Relaxed structures from a DFT study of C on Ti's site in TiO2 (I41/amd)

They can include metastable forms and reference structures, such as a clean host or a free molecule. Learned potentials proposed many of the starting structures, and made any amorphous part.

A periodic cell (CO48Ti23), relaxed in r2SCAN:
72
Lattice="0 0 9.58 -7.5551 7.5551 0 -9.4438 -1.8888 4.79" pbc="T T T"
Ti -3.796 2.845 1.191
Ti -7.543 6.53 1.236
O -9.426 6.658 1.582
O -5.72 2.823 1.65
O -7.609 2.845 3.213
O -11.331 6.617 3.16
O -7.545 6.654 3.217
O -3.835 2.858 3.258
Ti -5.645 -0.963 3.589
Ti -5.75 2.839 3.59
Ti -9.445 6.617 3.61
O -9.471 0.935 3.718
Ti -9.496 2.779 3.749
O -5.663 0.944 4.007
O -1.916 0.983 3.977
O -13.212 4.724 3.996
O -5.707 4.718 4.028
O -9.458 4.768 3.974
O -5.623 -0.952 5.58
O -13.305 2.846 5.571
O -5.811 2.804 5.62
O -9.42 2.905 5.575
O -9.466 6.656 5.556
O -9.315 -0.701 5.793
Ti -5.568 0.919 5.948
Ti -1.863 0.97 5.935
Ti -13.21 4.703 5.992
Ti -9.446 4.694 5.956
Ti -5.675 4.675 6.01
O -7.643 0.709 6.358
O -11.466 0.995 6.407
O -3.783 0.986 6.363
O -11.336 4.722 6.396
O -15.105 4.799 6.421
O -7.566 4.82 6.433
C -8.802 0.174 6.556
O -9.321 0.565 7.697
O -5.691 1 7.94
O -1.907 0.916 7.963
O -13.216 4.641 7.978
O -5.693 4.738 7.995
O -9.445 4.803 8.003
Ti -11.439 0.95 8.229
Ti -3.728 0.941 8.409
Ti -15.092 4.724 8.399
Ti -11.32 4.693 8.38
Ti -7.583 4.818 8.381
Ti -7.447 1.016 8.502
O -11.216 2.804 8.749
O -7.457 -0.949 8.822
O -3.802 2.838 8.783
O -7.652 2.857 8.782
O -11.383 6.614 8.77
O -7.563 6.705 8.919
O -3.807 0.94 10.35
O -11.288 0.951 10.372
O -7.563 0.958 10.384
O -15.086 4.704 10.398
O -11.367 4.714 10.35
O -7.517 4.737 10.417
Ti -7.505 -1.015 10.778
Ti -11.3 2.785 10.775
Ti -7.628 2.84 10.838
Ti -11.309 6.587 10.757
O -9.428 -0.958 11.173
O -5.654 -0.93 11.181
O -13.243 2.78 11.177
O -9.461 2.898 11.158
O -7.535 -0.972 12.765
O -11.357 2.85 12.765
Ti -9.424 -0.807 13.096
Ti -13.226 2.827 13.16

A periodic cell (CO48Ti23, charge +2), relaxed in r2SCAN:
72
Lattice="0 0 9.58 -7.5551 7.5551 0 -9.4438 -1.8888 4.79" pbc="T T T"
Ti -3.841 2.826 1.164
Ti -7.565 6.349 1.286
O -9.411 6.723 1.614
O -5.739 2.771 1.655
O -7.596 2.754 3.248
O -3.817 2.784 3.242
O -7.58 6.465 3.244
O -11.314 6.572 3.178
Ti -5.649 -0.972 3.6
Ti -5.696 2.832 3.612
Ti -9.457 6.646 3.61
Ti -9.486 2.804 3.672
O -9.475 0.779 4.033
O -5.674 0.92 4.01
O -1.806 0.954 3.951
O -13.183 4.718 4.002
O -5.68 4.711 3.995
O -9.485 4.608 4.109
O -9.373 0.275 5.38
O -5.68 -0.952 5.586
O -13.402 2.843 5.573
O -5.613 2.843 5.592
O -9.487 6.599 5.591
O -9.262 2.544 5.688
Ti -5.606 0.937 5.942
Ti -1.93 1.039 5.934
Ti -13.235 4.703 5.986
Ti -5.645 4.695 5.987
Ti -9.449 4.809 6.031
C -8.899 1.37 6.245
O -3.782 0.952 6.359
O -11.527 1.064 6.369
O -7.527 1.198 6.379
O -11.332 4.609 6.393
O -7.559 4.702 6.419
O -15.167 4.84 6.404
O -9.345 1.079 7.527
O -5.691 0.856 7.948
O -1.907 0.929 7.94
O -13.234 4.701 7.968
O -9.439 4.763 8.001
O -5.699 4.781 7.982
Ti -11.401 0.982 8.172
Ti -7.501 0.916 8.384
Ti -3.77 0.926 8.395
Ti -7.551 4.643 8.372
Ti -15.113 4.706 8.381
Ti -11.342 4.681 8.383
O -7.637 -0.949 8.76
O -11.298 2.802 8.786
O -7.559 2.823 8.821
O -3.862 2.814 8.762
O -11.335 6.582 8.781
O -7.565 6.693 8.981
O -7.615 0.896 10.35
O -3.801 0.919 10.342
O -11.298 0.937 10.367
O -7.598 4.629 10.436
O -15.076 4.709 10.359
O -11.273 4.691 10.379
Ti -11.295 6.591 10.749
Ti -7.467 -1.009 10.759
Ti -11.338 2.808 10.796
Ti -7.581 2.706 10.856
O -9.447 -1.045 11.142
O -5.637 -0.948 11.16
O -13.217 2.837 11.199
O -9.469 2.739 11.294
O -7.542 -0.992 12.729
O -11.357 2.755 12.819
Ti -9.447 -1.067 12.97
Ti -13.239 2.82 13.189

A periodic cell (CO48Ti23, charge +4), relaxed in r2SCAN:
72
Lattice="0 0 9.58 -7.5551 7.5551 0 -9.4438 -1.8888 4.79" pbc="T T T"
Ti -3.897 2.792 1.071
Ti -7.566 6.343 1.287
O -5.693 2.806 1.613
O -9.413 6.74 1.594
O -3.663 2.85 3.057
O -7.572 6.426 3.229
O -11.309 6.542 3.174
O -7.553 2.67 3.254
Ti -5.653 -0.968 3.589
Ti -5.666 2.827 3.586
Ti -9.448 6.649 3.571
Ti -9.475 2.8 3.661
O -1.759 0.949 3.914
O -5.533 0.939 3.967
O -13.207 4.722 3.992
O -5.62 4.692 3.98
O -9.452 4.572 4.106
O -9.812 0.723 4.25
O -5.742 -0.938 5.566
O -10.127 0.193 5.56
O -13.26 2.814 5.567
O -5.679 2.826 5.565
O -9.478 6.616 5.553
O -9.261 2.644 5.815
Ti -5.568 0.943 5.905
Ti -1.907 0.994 5.907
Ti -13.236 4.714 5.979
Ti -5.647 4.693 5.988
Ti -9.445 4.846 6.047
O -11.292 0.757 6.172
O -3.781 0.968 6.305
O -7.665 1.128 6.367
O -11.325 4.677 6.384
O -7.544 4.717 6.423
O -15.156 4.793 6.391
C -8.799 1.726 6.568
O -9.338 1.373 7.718
O -5.68 0.837 7.9
O -1.934 0.857 7.879
O -13.235 4.726 7.956
O -9.423 4.738 7.995
O -5.667 4.775 7.98
Ti -11.337 0.996 8.29
Ti -3.766 0.876 8.37
Ti -7.526 4.647 8.372
Ti -15.101 4.682 8.37
Ti -11.341 4.698 8.363
Ti -7.42 0.867 8.469
O -3.826 2.796 8.735
O -7.675 -0.954 8.765
O -11.341 2.831 8.78
O -7.462 2.821 8.83
O -11.335 6.568 8.777
O -7.549 6.705 8.969
O -11.273 0.935 10.255
O -3.861 0.897 10.311
O -7.538 0.887 10.37
O -7.618 4.624 10.432
O -15.089 4.692 10.359
O -11.251 4.689 10.384
Ti -7.489 -1.038 10.787
Ti -7.589 2.716 10.838
Ti -11.347 2.84 10.788
Ti -11.307 6.575 10.768
O -9.452 -1.016 11.154
O -5.655 -0.999 11.174
O -13.199 2.798 11.182
O -9.442 2.715 11.306
O -7.579 -0.88 12.756
O -11.331 2.777 12.802
Ti -9.479 -1.055 13.001
Ti -13.216 2.841 13.179

A periodic cell (CO48Ti23, charge -2), relaxed in r2SCAN:
72
Lattice="0 0 9.58 -7.5551 7.5551 0 -9.4438 -1.8888 4.79" pbc="T T T"
Ti -3.809 2.864 1.208
Ti -7.559 6.651 1.155
O -5.638 2.871 1.566
O -9.441 6.55 1.627
O -3.742 2.765 3.132
O -7.52 2.848 3.161
O -11.327 6.587 3.203
O -7.551 6.614 3.202
Ti -9.416 2.741 3.471
Ti -5.672 -0.93 3.586
Ti -5.622 2.818 3.595
Ti -9.428 6.569 3.589
O -9.46 0.97 3.671
O -5.659 0.943 3.984
O -1.906 0.909 4.025
O -13.242 4.732 3.995
O -9.381 4.691 4.047
O -5.635 4.715 3.982
O -9.466 -1.023 5.524
O -5.667 -0.938 5.578
O -9.764 2.748 5.593
O -5.61 2.83 5.556
O -13.254 2.862 5.565
O -9.486 6.583 5.616
Ti -5.705 0.947 6.025
Ti -1.872 0.93 6.027
C -10.042 1.545 5.978
Ti -13.244 4.741 5.987
Ti -5.702 4.724 5.972
Ti -9.477 4.757 5.98
O -3.752 0.937 6.426
O -11.24 1.272 6.378
O -7.573 4.628 6.361
O -15.119 4.718 6.398
O -11.362 4.75 6.408
O -7.475 0.971 6.454
O -5.612 0.947 8.036
O -1.858 0.905 7.98
O -13.232 4.737 7.977
O -9.463 4.658 7.973
O -5.67 4.695 7.955
O -9.463 0.939 8.314
Ti -7.607 0.926 8.282
Ti -3.766 0.954 8.378
Ti -15.128 4.731 8.39
Ti -11.351 4.725 8.39
Ti -7.564 4.712 8.387
Ti -11.229 0.917 8.497
O -7.556 6.558 8.728
O -7.518 -0.952 8.792
O -7.523 2.803 8.781
O -11.404 2.851 8.813
O -3.705 2.851 8.789
O -11.304 6.614 8.811
O -7.541 4.696 10.338
O -11.371 0.944 10.419
O -7.503 0.938 10.432
O -3.69 0.962 10.403
O -15.122 4.702 10.369
O -11.353 4.737 10.381
Ti -7.537 2.817 10.734
Ti -7.594 -0.904 10.778
Ti -11.38 2.879 10.775
Ti -11.335 6.645 10.792
O -9.437 -0.986 11.118
O -9.443 2.866 11.132
O -5.647 -0.941 11.188
O -13.238 2.848 11.172
O -11.351 2.914 12.74
O -7.551 -0.964 12.763
Ti -13.225 2.849 13.164
Ti -9.426 -0.884 13.276

A periodic cell (CO48Ti23, charge -1, atomic moments summing to 0.7 μB), relaxed in r2SCAN:
72
Lattice="0 0 9.58 -7.5551 7.5551 0 -9.4438 -1.8888 4.79" pbc="T T T"
Ti -3.875 2.854 1.182
Ti -7.553 6.65 1.156
O -5.656 2.842 1.549
O -9.44 6.553 1.631
O -3.729 2.801 3.096
O -7.515 2.854 3.154
O -11.321 6.574 3.202
O -7.554 6.584 3.201
Ti -9.403 2.757 3.448
Ti -5.673 -0.932 3.587
Ti -5.631 2.82 3.607
Ti -9.43 6.573 3.578
O -9.47 0.99 3.721
O -5.634 0.944 3.983
O -1.908 0.904 4.03
O -13.244 4.727 3.999
O -5.622 4.712 3.983
O -9.412 4.677 4.087
O -9.462 -1.014 5.547
O -5.657 -0.945 5.58
O -13.229 2.845 5.569
O -5.619 2.829 5.553
O -9.452 6.601 5.637
O -9.665 2.707 5.655
Ti -5.706 0.942 6.025
C -10.068 1.569 5.976
Ti -13.241 4.741 5.987
Ti -5.704 4.729 5.971
Ti -9.465 4.821 6.005
Ti -1.86 0.95 6.065
O -11.203 1.172 6.318
O -3.75 0.933 6.428
O -7.485 0.96 6.427
O -7.577 4.636 6.364
O -15.111 4.713 6.395
O -11.345 4.726 6.404
O -5.627 0.936 8.024
O -1.857 0.922 7.999
O -13.226 4.747 7.973
O -9.457 4.684 7.986
O -5.668 4.703 7.952
Ti -7.629 0.917 8.256
O -9.486 0.965 8.259
Ti -3.78 0.946 8.37
Ti -15.124 4.731 8.387
Ti -11.349 4.723 8.391
Ti -7.556 4.724 8.394
Ti -11.253 0.901 8.523
O -7.547 6.574 8.739
O -7.547 -0.954 8.784
O -11.402 2.846 8.811
O -7.535 2.8 8.763
O -3.737 2.846 8.778
O -11.308 6.612 8.813
O -7.536 4.694 10.335
O -11.359 0.943 10.422
O -7.52 0.933 10.41
O -3.694 0.965 10.4
O -15.122 4.705 10.367
O -11.351 4.738 10.383
Ti -7.56 2.805 10.696
Ti -7.591 -0.907 10.778
Ti -11.396 2.896 10.776
Ti -11.339 6.648 10.793
O -9.432 -0.973 11.143
O -9.441 2.86 11.13
O -5.649 -0.935 11.189
O -13.238 2.842 11.17
O -11.345 2.907 12.742
O -7.545 -0.945 12.771
Ti -13.223 2.847 13.164
Ti -9.419 -0.869 13.297

A periodic cell (CO48Ti23, charge +1, atomic moments summing to 0.8 μB), relaxed in r2SCAN:
72
Lattice="0 0 9.58 -7.5551 7.5551 0 -9.4438 -1.8888 4.79" pbc="T T T"
Ti -3.811 2.853 1.205
Ti -7.54 6.518 1.265
O -9.427 6.674 1.582
O -5.74 2.831 1.664
O -7.628 2.728 3.231
O -11.326 6.615 3.157
O -7.544 6.643 3.222
O -3.826 2.862 3.259
Ti -5.627 -0.957 3.594
O -9.488 0.937 3.629
Ti -5.737 2.822 3.594
Ti -9.447 6.659 3.604
Ti -9.499 2.903 3.748
O -5.616 0.939 4.012
O -1.904 0.997 3.975
O -13.208 4.724 3.984
O -5.729 4.702 4.024
O -9.447 4.79 3.968
O -5.616 -0.952 5.583
O -5.811 2.8 5.626
O -13.328 2.852 5.573
O -9.413 2.924 5.565
O -9.499 6.667 5.553
O -9.33 -0.702 5.771
Ti -1.873 0.986 5.927
Ti -5.561 0.918 5.954
Ti -13.208 4.705 5.995
Ti -9.445 4.717 5.979
Ti -5.67 4.671 6.009
O -7.646 0.702 6.333
O -11.469 1.014 6.392
O -3.769 1 6.384
O -11.337 4.723 6.399
O -15.107 4.816 6.428
O -7.559 4.837 6.437
C -8.805 0.168 6.53
O -9.319 0.558 7.673
O -5.694 0.985 7.941
O -1.881 1.014 7.999
O -13.213 4.629 7.981
O -5.691 4.714 7.996
O -9.438 4.797 8.001
Ti -11.418 0.972 8.206
Ti -3.748 0.964 8.423
Ti -15.084 4.702 8.404
Ti -11.321 4.709 8.382
Ti -7.578 4.773 8.383
Ti -7.458 1.001 8.493
O -7.457 -0.955 8.826
O -11.197 2.807 8.753
O -7.652 2.844 8.784
O -3.819 2.838 8.795
O -11.345 6.627 8.764
O -7.55 6.682 8.915
O -11.393 4.721 10.348
O -7.617 0.948 10.376
O -3.835 0.945 10.36
O -11.245 0.954 10.37
O -15.06 4.699 10.398
O -7.514 4.73 10.42
Ti -7.501 -1.013 10.761
Ti -11.299 2.787 10.76
Ti -7.645 2.827 10.841
Ti -11.312 6.593 10.753
O -9.429 -1.061 11.176
O -5.664 -0.929 11.193
O -13.23 2.782 11.188
O -9.469 2.973 11.165
O -7.551 -0.879 12.795
O -11.341 2.767 12.796
Ti -9.421 -0.953 13.066
Ti -13.241 2.827 13.168

A periodic cell (CO48Ti23, charge +3, atomic moments summing to 0.9 μB), relaxed in r2SCAN:
72
Lattice="0 0 9.58 -7.5551 7.5551 0 -9.4438 -1.8888 4.79" pbc="T T T"
Ti -3.795 2.818 1.18
Ti -7.572 6.325 1.299
O -9.414 6.737 1.607
O -5.717 2.772 1.667
O -3.818 2.829 3.247
O -7.586 6.469 3.242
O -11.318 6.573 3.179
O -7.601 2.682 3.261
Ti -5.648 -0.981 3.597
Ti -5.71 2.814 3.621
Ti -9.49 2.896 3.597
Ti -9.458 6.678 3.595
O -9.496 0.769 3.865
O -1.803 0.979 3.943
O -5.643 0.914 4.004
O -13.18 4.711 4.005
O -5.71 4.695 3.998
O -9.471 4.649 4.108
O -9.515 0.053 4.984
O -5.725 -0.948 5.587
O -13.341 2.827 5.587
O -5.666 2.825 5.607
O -9.511 6.63 5.584
O -9.291 2.602 5.755
Ti -5.565 0.932 5.939
Ti -1.892 1.06 5.924
Ti -13.24 4.708 5.984
Ti -5.654 4.681 5.997
Ti -9.468 4.87 6.051
O -3.777 0.972 6.337
O -11.466 0.922 6.391
O -7.631 1.174 6.369
O -11.338 4.659 6.395
O -7.566 4.713 6.431
O -15.172 4.809 6.393
C -8.801 1.73 6.539
O -9.328 1.36 7.675
O -5.682 0.843 7.932
O -1.898 0.906 7.917
O -13.248 4.712 7.963
O -9.445 4.709 8.006
O -5.686 4.765 7.987
Ti -11.434 0.995 8.202
Ti -3.751 0.92 8.398
Ti -7.545 4.621 8.379
Ti -15.112 4.673 8.374
Ti -11.353 4.694 8.387
Ti -7.444 0.877 8.464
O -7.659 -0.957 8.752
O -11.377 2.827 8.801
O -7.464 2.805 8.847
O -3.834 2.806 8.771
O -11.328 6.586 8.776
O -7.576 6.59 8.96
O -3.828 0.917 10.333
O -7.604 0.876 10.377
O -11.238 0.956 10.36
O -15.043 4.683 10.351
O -11.295 4.709 10.385
O -7.594 4.607 10.461
Ti -7.483 -1.047 10.763
Ti -11.359 2.829 10.779
Ti -11.309 6.598 10.757
Ti -7.547 2.702 10.86
O -9.443 -1.103 11.081
O -5.65 -0.95 11.172
O -13.215 2.804 11.205
O -9.46 2.837 11.278
O -7.567 -1.021 12.73
O -11.341 2.735 12.83
Ti -9.449 -1.201 12.942
Ti -13.239 2.807 13.197

A periodic cell (CO48Ti23, charge +4), relaxed in r2SCAN:
72
Lattice="0 0 9.58 -7.5551 7.5551 0 -9.4438 -1.8888 4.79" pbc="T T T"
Ti -3.887 2.863 1.17
Ti -7.593 6.389 1.28
O -5.683 2.847 1.593
O -9.406 6.759 1.598
O -3.686 2.812 3.066
O -7.568 2.705 3.204
O -7.537 6.495 3.208
O -11.295 6.571 3.158
Ti -9.429 2.978 3.509
Ti -5.638 -0.956 3.567
Ti -5.592 2.807 3.583
Ti -9.448 6.694 3.593
O -5.576 0.936 3.948
O -1.84 0.954 4.001
O -13.241 4.729 3.97
O -5.635 4.684 3.997
O -9.411 4.701 4.054
O -9.739 0.865 4.376
C -10.214 1.484 5.434
O -5.541 -0.96 5.545
O -9.696 2.658 5.58
O -5.763 2.776 5.56
O -13.274 2.851 5.57
O -9.447 6.628 5.61
Ti -5.51 0.911 5.929
O -8.331 -0.769 5.963
Ti -1.874 1.009 5.993
Ti -5.709 4.643 5.982
Ti -13.177 4.738 5.957
Ti -9.479 4.858 6.051
O -11.126 0.996 6.183
O -3.752 0.97 6.346
O -15.144 5.021 6.339
O -7.64 0.202 6.39
O -7.609 4.577 6.407
O -11.335 4.695 6.4
O -5.77 0.993 7.823
O -13.264 4.683 7.933
O -1.929 0.985 7.961
O -9.457 4.845 8.005
O -5.719 4.8 7.965
O -9.407 1.004 8.131
Ti -11.192 1.002 8.409
Ti -3.831 0.975 8.382
Ti -7.565 4.633 8.363
Ti -11.375 4.744 8.399
Ti -7.641 0.894 8.473
Ti -15.101 4.702 8.459
O -7.539 -0.981 8.845
O -7.551 2.838 8.81
O -11.356 2.861 8.786
O -3.838 2.853 8.753
O -11.423 6.639 8.771
O -7.574 6.798 8.977
O -3.801 0.969 10.338
O -7.573 0.911 10.396
O -11.282 0.965 10.352
O -15.166 4.674 10.4
O -11.311 4.745 10.374
O -7.529 4.678 10.416
Ti -7.497 -1.019 10.809
Ti -7.582 2.736 10.82
Ti -11.397 2.878 10.777
Ti -11.318 6.644 10.75
O -9.443 -0.979 11.226
O -5.652 -0.974 11.172
O -13.257 2.784 11.165
O -9.449 2.883 11.185
O -7.559 -0.833 12.777
O -11.347 2.827 12.754
Ti -9.455 -0.954 13.091
Ti -13.248 2.849 13.15

A periodic cell (CO48Ti23, charge +3, atomic moments summing to 0.9 μB), relaxed in r2SCAN:
72
Lattice="0 0 9.58 -7.5551 7.5551 0 -9.4438 -1.8888 4.79" pbc="T T T"
Ti -3.778 2.914 1.18
Ti -7.507 6.511 1.272
O -5.696 2.825 1.636
O -9.414 6.674 1.612
O -7.606 2.87 3.171
O -11.3 6.625 3.176
O -7.542 6.612 3.22
O -3.806 2.869 3.251
Ti -9.519 3.115 3.374
Ti -5.618 -0.932 3.614
Ti -5.71 2.834 3.598
Ti -9.444 6.765 3.57
O -9.501 1.126 3.857
O -5.642 0.965 4.016
O -1.863 1.028 3.996
O -5.68 4.731 4.017
O -13.255 4.761 3.993
O -9.443 4.777 4.165
O -9.432 1.828 4.984
O -5.474 -0.942 5.588
O -5.803 2.806 5.608
O -13.348 2.891 5.561
O -9.452 6.777 5.634
O -9.341 -0.699 5.751
Ti -5.525 0.942 5.969
Ti -1.841 1.164 6.011
Ti -13.198 4.744 5.989
Ti -5.719 4.687 5.979
Ti -9.466 5.061 6.074
O -7.557 0.553 6.373
O -11.444 1.114 6.392
O -3.735 1.067 6.399
O -11.282 4.609 6.385
O -7.632 4.638 6.406
O -15.098 4.862 6.43
C -8.777 0.149 6.527
O -9.296 0.599 7.64
O -5.671 1.028 7.959
O -1.858 1.096 8.021
O -13.205 4.716 7.974
O -5.722 4.792 7.964
O -9.443 4.927 8.037
Ti -11.41 1.02 8.195
Ti -3.717 1.005 8.431
Ti -15.072 4.729 8.42
Ti -7.583 4.704 8.377
Ti -11.336 4.753 8.385
Ti -7.426 0.957 8.503
O -11.223 2.86 8.739
O -7.664 2.843 8.77
O -3.805 2.898 8.784
O -11.347 6.677 8.767
O -7.473 -0.939 8.864
O -7.556 6.706 8.893
O -11.405 4.768 10.338
O -11.218 1.035 10.361
O -7.576 0.966 10.397
O -3.775 0.986 10.371
O -15.15 4.719 10.421
O -7.47 4.742 10.391
Ti -11.416 2.893 10.72
Ti -7.5 -0.991 10.82
Ti -7.526 2.832 10.806
Ti -11.321 6.664 10.753
O -13.273 2.786 11.149
O -9.465 3.028 11.099
O -5.653 -0.909 11.209
O -9.413 -0.922 11.267
O -11.377 2.944 12.72
O -7.544 -0.852 12.839
Ti -9.397 -0.986 13.171
Ti -13.282 2.876 13.159

A periodic cell (CO48Ti23, charge +3, atomic moments summing to 0.8 μB), relaxed in r2SCAN:
72
Lattice="0 0 9.58 -7.5551 7.5551 0 -9.4438 -1.8888 4.79" pbc="T T T"
Ti -3.925 2.927 1.095
Ti -7.529 6.532 1.221
O -5.69 2.833 1.572
O -9.411 6.644 1.62
O -3.643 2.833 3.039
O -7.555 2.859 3.171
O -7.552 6.53 3.237
O -11.292 6.558 3.173
Ti -9.562 2.763 3.518
Ti -5.624 -0.929 3.571
Ti -5.731 2.847 3.574
Ti -9.425 6.629 3.584
O -9.375 0.994 3.827
O -1.852 0.944 3.962
O -5.553 0.972 3.969
O -5.608 4.71 3.995
O -13.202 4.759 3.977
O -9.449 4.575 4.212
O -13.371 2.903 5.536
O -5.624 -0.919 5.561
O -5.8 2.807 5.562
O -9.433 6.689 5.607
O -10.337 2.415 5.741
O -9.382 -0.685 5.812
Ti -5.532 0.939 5.932
Ti -1.827 1.053 5.964
Ti -5.736 4.688 5.962
Ti -13.237 4.759 5.986
Ti -9.483 4.948 6.046
O -11.238 1.6 6.265
O -7.671 0.704 6.366
O -3.748 1.009 6.354
O -11.347 4.743 6.404
O -7.621 4.652 6.416
O -15.12 4.865 6.424
C -8.834 0.185 6.554
O -9.375 0.613 7.685
O -5.677 1.027 7.923
O -1.874 1.018 7.944
O -13.226 4.699 7.976
O -5.72 4.801 7.951
O -9.46 4.879 8.032
Ti -11.326 0.983 8.334
Ti -3.7 0.989 8.39
Ti -15.1 4.742 8.402
Ti -11.361 4.762 8.382
Ti -7.595 4.807 8.388
Ti -7.421 1.016 8.487
O -11.211 2.866 8.749
O -3.831 2.889 8.747
O -7.499 -0.929 8.816
O -7.678 2.864 8.778
O -11.378 6.679 8.786
O -7.568 6.736 8.914
O -11.304 0.989 10.263
O -7.542 0.978 10.375
O -3.631 1.024 10.355
O -15.154 4.718 10.392
O -7.508 4.739 10.393
O -11.378 4.763 10.361
Ti -11.419 2.913 10.732
Ti -7.497 -0.993 10.774
Ti -7.625 2.843 10.795
Ti -11.296 6.679 10.76
O -13.279 2.805 11.123
O -9.415 -0.873 11.19
O -5.63 -0.856 11.166
O -9.481 2.889 11.19
O -11.404 2.854 12.689
O -7.517 -0.947 12.765
Ti -9.378 -0.784 13.127
Ti -13.291 2.908 13.126

A periodic cell (CO48Ti23, charge +2), relaxed in r2SCAN:
72
Lattice="0 0 9.58 -7.5551 7.5551 0 -9.4438 -1.8888 4.79" pbc="T T T"
Ti -3.831 2.978 1.117
Ti -7.535 6.51 1.225
O -5.662 2.855 1.6
O -9.407 6.655 1.62
O -3.623 2.818 3.059
O -7.563 2.819 3.224
O -7.55 6.532 3.236
O -11.294 6.568 3.175
Ti -5.729 2.841 3.547
Ti -5.629 -0.923 3.563
Ti -9.424 6.627 3.605
O -9.385 0.919 3.724
Ti -9.637 2.698 3.713
O -1.838 0.943 3.955
O -5.554 0.971 3.969
O -5.617 4.704 3.992
O -13.185 4.765 3.974
O -9.429 4.612 4.178
O -13.421 2.93 5.525
O -5.658 -0.906 5.552
O -10.263 2.52 5.644
O -5.79 2.808 5.574
O -9.464 6.662 5.609
O -9.351 -0.674 5.793
Ti -5.538 0.954 5.933
Ti -1.843 1.056 5.913
Ti -5.729 4.676 5.963
Ti -13.252 4.782 5.986
Ti -9.525 4.886 6.021
O -3.753 1.025 6.345
O -11.219 1.633 6.26
O -7.653 0.734 6.351
O -7.634 4.648 6.411
O -11.385 4.844 6.428
O -15.129 4.878 6.427
C -8.812 0.198 6.532
O -9.341 0.606 7.679
O -5.674 1.039 7.929
O -1.886 0.989 7.931
O -5.732 4.783 7.946
O -13.239 4.679 7.982
O -9.477 4.85 8.027
Ti -11.29 1.051 8.25
Ti -3.696 1.006 8.4
Ti -15.106 4.733 8.408
Ti -11.373 4.784 8.394
Ti -7.621 4.772 8.376
Ti -7.421 1.024 8.499
O -7.485 -0.928 8.816
O -11.205 2.884 8.755
O -7.697 2.857 8.793
O -3.806 2.903 8.762
O -11.388 6.687 8.796
O -7.58 6.7 8.916
O -11.26 0.994 10.233
O -7.55 0.975 10.389
O -3.631 1.031 10.357
O -15.142 4.71 10.388
O -7.516 4.721 10.411
O -11.369 4.767 10.372
Ti -11.366 2.9 10.749
Ti -7.499 -0.996 10.769
Ti -11.288 6.691 10.77
Ti -7.659 2.837 10.87
O -13.271 2.808 11.128
O -9.423 -0.931 11.158
O -5.63 -0.847 11.163
O -9.488 2.89 11.25
O -11.418 2.827 12.707
O -7.518 -0.986 12.75
Ti -9.399 -0.848 13.086
Ti -13.308 2.916 13.117

A periodic cell (CO48Ti23, charge +4), relaxed in r2SCAN:
72
Lattice="0 0 9.58 -7.5551 7.5551 0 -9.4438 -1.8888 4.79" pbc="T T T"
Ti -3.939 2.913 1.097
Ti -7.541 6.554 1.205
O -5.691 2.816 1.571
O -9.412 6.622 1.615
O -3.666 2.787 3.064
O -7.548 2.872 3.148
O -7.533 6.537 3.226
O -11.284 6.566 3.166
Ti -9.5 2.814 3.428
Ti -5.61 -0.941 3.573
Ti -5.718 2.831 3.586
Ti -9.419 6.609 3.566
O -9.447 1.085 3.943
O -1.812 0.932 3.976
O -5.569 0.955 3.988
O -5.575 4.714 3.979
O -13.238 4.751 3.962
O -9.426 4.596 4.193
O -13.442 2.887 5.524
O -5.479 -0.958 5.58
O -5.8 2.801 5.558
O -9.482 6.682 5.621
O -9.436 -0.679 5.821
Ti -5.515 0.92 5.939
O -10.653 2.66 5.865
Ti -5.712 4.685 5.942
Ti -1.813 1.039 6.007
Ti -13.294 4.732 5.954
Ti -9.41 4.952 6.039
O -11.343 1.681 6.346
O -11.292 4.357 6.318
O -7.65 0.611 6.365
O -3.739 1.025 6.368
O -7.606 4.653 6.396
O -15.117 4.896 6.407
C -8.847 0.18 6.554
O -9.385 0.672 7.653
O -5.67 1.028 7.927
O -13.179 4.748 7.921
O -5.723 4.805 7.933
O -1.86 1.024 7.964
O -9.472 4.919 8
Ti -11.35 0.929 8.383
Ti -3.696 0.971 8.392
Ti -15.086 4.748 8.4
Ti -11.339 4.709 8.434
Ti -7.575 4.832 8.387
Ti -7.415 1.009 8.474
O -7.516 -0.926 8.82
O -11.208 2.844 8.76
O -7.668 2.877 8.757
O -3.8 2.887 8.753
O -11.362 6.668 8.777
O -7.554 6.77 8.904
O -11.326 0.972 10.289
O -7.518 0.982 10.358
O -3.634 1.014 10.362
O -15.143 4.723 10.385
O -11.383 4.749 10.351
O -7.492 4.757 10.369
Ti -7.587 2.85 10.747
Ti -11.426 2.891 10.748
Ti -7.501 -0.985 10.779
Ti -11.307 6.686 10.753
O -13.276 2.778 11.116
O -9.459 2.867 11.132
O -5.632 -0.877 11.174
O -9.404 -0.841 11.223
O -11.391 2.91 12.676
O -7.519 -0.878 12.793
Ti -13.282 2.889 13.114
Ti -9.367 -0.717 13.169
